Relaxed structures: MgLa2GeO6

In MgLa2GeO6, one Ge atom in 4 was replaced by Cr or Nb. All runs used one cell of 40 atoms, in which the atoms and the lattice relaxed.

MgLa2GeO6 (R-3), relaxed in GAM (VASP):
{"group": "R-3", "cell": {"a": 5.605, "c": 13.559}, "sites": [["Ge", "3a", 0, 0, 0], ["La", "6c", 0, 0, 0.2492], ["Mg", "3b", 0, 0, 0.5], ["O", "18f", 0.0155, 0.5745, 0.7477]]}

Cr substituting for Ge in MgLa2GeO6 (R-3), 1 in 4, spin-polarized, relaxed in r2SCAN (our DFT code):
{"group": "R-3", "cell": {"a": 11.05, "c": 13.325}, "sites": [["Cr", "3a", 0, 0, 0], ["Ge", "9e", 0, 0.5, 0], ["La", "6c", 0, 0, 0.249], ["La", "18f", 0.0006, 0.4997, 0.7503], ["Mg", "3b", 0, 0, 0.5], ["Mg", "9d", 0, 0.5, 0.5], ["O", "18f", 0.007, 0.2834, 0.2528], ["O", "18f", 0.0081, 0.7839, 0.2517], ["O", "18f", 0.0511, 0.8901, 0.919], ["O", "18f", 0.0578, 0.1742, 0.4143]]}

Cr substituting for Ge in MgLa2GeO6 (R-3), 1 in 4, spin-polarized, relaxed in PBEsol (our DFT code):
{"group": "R-3", "cell": {"a": 11.023, "c": 13.24}, "sites": [["Cr", "3a", 0, 0, 0], ["Ge", "9e", 0, 0.5, 0], ["La", "6c", 0, 0, 0.2485], ["La", "18f", 0.0012, 0.4998, 0.7505], ["Mg", "3b", 0, 0, 0.5], ["Mg", "9d", 0, 0.5, 0.5], ["O", "18f", 0.0072, 0.2853, 0.2518], ["O", "18f", 0.0075, 0.7853, 0.2516], ["O", "18f", 0.0499, 0.8894, 0.9191], ["O", "18f", 0.0551, 0.174, 0.4146]]}

Cr substituting for Ge in MgLa2GeO6 (R-3), 1 in 4, spin-polarized, relaxed in GAM (VASP):
{"group": "R-3", "cell": {"a": 11.215, "c": 13.557}, "sites": [["Cr", "3a", 0, 0, 0], ["Ge", "9e", 0, 0.5, 0], ["La", "6c", 0, 0, 0.2477], ["La", "18f", 0.0003, 0.5007, 0.2497], ["Mg", "3b", 0, 0, 0.5], ["Mg", "9d", 0, 0.5, 0.5], ["O", "18f", 0.0058, 0.287, 0.2543], ["O", "18f", 0.0093, 0.7887, 0.2507], ["O", "18f", 0.0452, 0.8849, 0.9184], ["O", "18f", 0.0554, 0.1749, 0.4146]]}

Cr substituting for Ge in MgLa2GeO6 (R-3), 1 in 4, spin-polarized, relaxed in r2SCAN+rVV10 (our DFT code):
{"group": "R-3", "cell": {"a": 11.012, "c": 13.281}, "sites": [["Cr", "3a", 0, 0, 0], ["Ge", "9e", 0, 0.5, 0], ["La", "6c", 0, 0, 0.2488], ["La", "18f", 0.0004, 0.4996, 0.7502], ["Mg", "3b", 0, 0, 0.5], ["Mg", "9d", 0, 0.5, 0.5], ["O", "18f", 0.0065, 0.2822, 0.2529], ["O", "18f", 0.0079, 0.7829, 0.2515], ["O", "18f", 0.0518, 0.8906, 0.9189], ["O", "18f", 0.0588, 0.174, 0.4144]]}

Nb substituting for Ge in MgLa2GeO6 (R-3), 1 in 4, spin-polarized, relaxed in r2SCAN (our DFT code):
{"group": "R-3", "cell": {"a": 11.155, "c": 13.361}, "sites": [["Ge", "9e", 0, 0.5, 0], ["La", "6c", 0, 0, 0.2441], ["La", "18f", 0.01, 0.5046, 0.2508], ["Mg", "3b", 0, 0, 0.5], ["Mg", "9d", 0, 0.5, 0.5], ["Nb", "3a", 0, 0, 0], ["O", "18f", 0.0002, 0.2816, 0.2619], ["O", "18f", 0.0164, 0.7909, 0.2447], ["O", "18f", 0.0424, 0.873, 0.9181], ["O", "18f", 0.0683, 0.1746, 0.4154]]}

Nb substituting for Ge in MgLa2GeO6 (R-3), 1 in 4, spin-polarized, relaxed in PBEsol (our DFT code):
{"group": "R-3", "cell": {"a": 11.119, "c": 13.293}, "sites": [["Ge", "9e", 0, 0.5, 0], ["La", "6c", 0, 0, 0.2422], ["La", "18f", 0.0108, 0.5049, 0.2509], ["Mg", "3b", 0, 0, 0.5], ["Mg", "9d", 0, 0.5, 0.5], ["Nb", "3a", 0, 0, 0], ["O", "18f", 0.0016, 0.7178, 0.7372], ["O", "18f", 0.0168, 0.7923, 0.2435], ["O", "18f", 0.0397, 0.8716, 0.9177], ["O", "18f", 0.0683, 0.1747, 0.4161]]}

Nb substituting for Ge in MgLa2GeO6 (R-3), 1 in 4, spin-polarized, relaxed in r2SCAN+rVV10 (our DFT code):
{"group": "R-3", "cell": {"a": 11.122, "c": 13.313}, "sites": [["Ge", "9e", 0, 0.5, 0], ["La", "6c", 0, 0, 0.2443], ["La", "18f", 0.01, 0.5045, 0.2509], ["Mg", "3b", 0, 0, 0.5], ["Mg", "9d", 0, 0.5, 0.5], ["Nb", "3a", 0, 0, 0], ["O", "18f", 0, 0.2808, 0.2617], ["O", "18f", 0.0162, 0.79, 0.2446], ["O", "18f", 0.0429, 0.8732, 0.9181], ["O", "18f", 0.0689, 0.1741, 0.4153]]}

Nb substituting for Ge in MgLa2GeO6 (R-3), 1 in 4, spin-polarized, relaxed in HSE06 (our DFT code):
{"group": "R-3", "cell": {"a": 11.139, "c": 13.328}, "sites": [["Ge", "9e", 0, 0.5, 0], ["La", "6c", 0, 0, 0.2442], ["La", "18f", 0.0095, 0.5045, 0.2506], ["Mg", "3b", 0, 0, 0.5], ["Mg", "9d", 0, 0.5, 0.5], ["Nb", "3a", 0, 0, 0], ["O", "18f", 0.001, 0.2834, 0.2617], ["O", "18f", 0.0164, 0.7925, 0.2452], ["O", "18f", 0.0415, 0.8726, 0.918], ["O", "18f", 0.0664, 0.1751, 0.4155]]}
